BaPbIrGe2 (I4mm)

BaPbIrGe2 was derived from BaSnRhGe2 (I4mm) by replacing Sn by Pb, then replacing Rh by Ir.

How was it computed?
Structure relaxed by r2SCAN in our DFT code. Relaxed separately: the hybrid HSE06 (our DFT code), PBEsol (our DFT code) and the machine-learned potential SevenNet-l3i5.

Computing times, on virtual CPUs of a shared Intel Xeon server
Method | k-points | One run
r2SCAN (our DFT code) | 8×8×8 | 2 min on 1 CPU
r2SCAN (GPAW) | 8×8×8 | not given
PBEsol (our DFT code) | 8×8×8 | 56 s on 1 CPU
r2SCAN+rVV10 (our DFT code) | 8×8×8 | 66 s on 1 CPU
HSE06 (our DFT code) | 7×7×7 | 2 min on 4 CPUs
SevenNet-l3i5 | n/a | under 1 s on 1 CPU
One run is the wall time to compute the 5-atom cell from scratch, at fixed geometry with those k-points, plus any analysis of its bands, orbitals and charges, which differs between methods.

HSE06 tends to make a metal's bands too wide and its moments too large, so a GGA is often nearer to measurement. The density of states is a broadened average over interpolated bands, and can be 20% or more from the value at the Fermi level itself.

What does the calculation predict?
Property | r2SCAN | HSE06 | PBEsol | SevenNet-l3i5
Formation energy (eV/atom) | −0.467 | −0.463 | −0.445 | −0.379
Volume per atom (Å³) | 23.81 | 23.57 | 23.22 | 24.53
Bulk modulus (GPa) | n/a | 84 | 84 | 70
Density of states at E_F (states/eV per atom) | 0.34 | 0.29 | 0.35 | n/a
Shear modulus (GPa) | n/a | 42 | 40 | 21
Debye temperature from elasticity (K) | n/a | 242 | 235 | 174
Highest phonon at Γ (cm⁻¹) | n/a | 213 | 218 | 192

It has no band gap in r2SCAN. It has none in HSE06 either. VdW-DF2 in the program VASP disagrees on the volume per atom, giving 27.21 Å³.

What is known of its stability?
At 0 K, PBEsol finds no imaginary vibration at the zone centre.

Where are the atoms?
Tetragonal, I4mm (No. 107), with a = 4.708 Å, c = 10.740 Å
Ge 4b (0, 1/2, 0.2599)
Ir 2a (0, 0, 0.3398)
Pb 2a (0, 0, 0.5936)
Ba 2a (0, 0, 0.0014)